MgB2O4 (C2/c)

MgB2O4 was built from NiB2O4 (C2/c) by replacing Ni by Co, then replacing Co by Zn, then replacing Zn by Mg.

We optimised the atoms and lattice with plane-wave r2SCAN in our DFT code, keeping the symmetry. We then ran the hybrid HSE06 (VASP) and RPA@r2SCAN (VASP) on the result. For comparison we relaxed it with PBEsol (our DFT code).

Computing times, on virtual CPUs of a shared AMD EPYC server
Method | k-points | One run
r2SCAN (our DFT code) | 6×6×7 | 59 s on 1 CPU
r2SCAN (VASP) | 6×6×7 | not given
PBEsol (our DFT code) | 6×6×7 | 36 s on 1 CPU
r2SCAN+rVV10 (our DFT code) | 6×6×7 | 32 s on 1 CPU
HSE06 (VASP) | 6×6×8 | not given
RPA@r2SCAN (VASP) | n/a | not given
HSE06+BSE (VASP) | 5×5×5 | not given
One run is the wall time to compute the 14-atom cell from scratch, at fixed geometry with those k-points, plus any analysis of its bands, orbitals and charges, which differs between methods. HSE06 (VASP) takes its exact exchange from every second k-point along each axis. The time of a method with +BSE in its name includes its semilocal bands and screening, but not the run whose gap it borrows. The RPA's time for a cell covers about twenty starts of its program, on the primitive cell and several k-meshes, which count as one run.

The RPA's numerical error is about 5 meV per atom in a crystal with a clear gap and 15 in one without, or at times three times that, so it doesn't resolve smaller differences.

Property | Method and value
Band gap (eV) | r2SCAN gives 7.64, HSE06 gives 8.75, PBEsol gives 6.57
Formation energy (eV/atom) | r2SCAN gives −2.727, PBEsol gives −2.612, RPA@r2SCAN gives −2.794
Volume per atom (Å³) | r2SCAN gives 7.82, PBEsol gives 7.87
Bulk modulus (GPa) | PBEsol gives 155
Harmonic-mean electron mass (m_e) | r2SCAN gives 0.555, PBEsol gives 0.564
Shear modulus (GPa) | PBEsol gives 92
Debye temperature from elasticity (K) | PBEsol gives 875
Highest TO phonon at Γ (cm⁻¹) | PBEsol gives 1131

In r2SCAN the gap is indirect; the valence edge is mainly O p; the conduction edge is mainly Mg s and O s. Excitons were added by the Bethe-Salpeter equation (HSE06+BSE, in VASP), on PBEsol bands moved rigidly to the gap of HSE06. In tests, such excitons' binding energies lay up to 35% above those of published calculations. The ions are held still. In a polar crystal their screening weakens the real binding, at times severalfold if it is well under 1 eV. The equation's k-mesh and limited bands can put its refractive index 5% off, or 10% near the absorption edge. HSE06's gap is often 1 to 3 eV too narrow in a wide-gap crystal, and about 1 eV in a thin film, which puts the excitons too low by as much, and an index up to 15% too high. In HSE06+BSE, the lowest direct exciton's binding energy is 0.82 eV, the lowest bright exciton's energy is 8.17 eV and the mean refractive index at 589 nm is 1.74. The binding energy counts from the smallest direct gap, and that exciton is bright.

At 0 K, PBEsol finds no imaginary vibration at the zone centre.

The crystal is monoclinic, C2/c (No. 15), with a = 9.275 Å, b = 5.597 Å, c = 4.439 Å, β = 108.1°. Its sites are B 8f (0.312, 0.108, 0.121); O 8f (0.139, 0.587, 0.038), 8f (0.357, 0.349, 0.023); Mg 4e (0, 0.169, 1/4). Mg has 6 O at 2.04 to 2.27 Å; B has 4 O at 1.44 to 1.52 Å.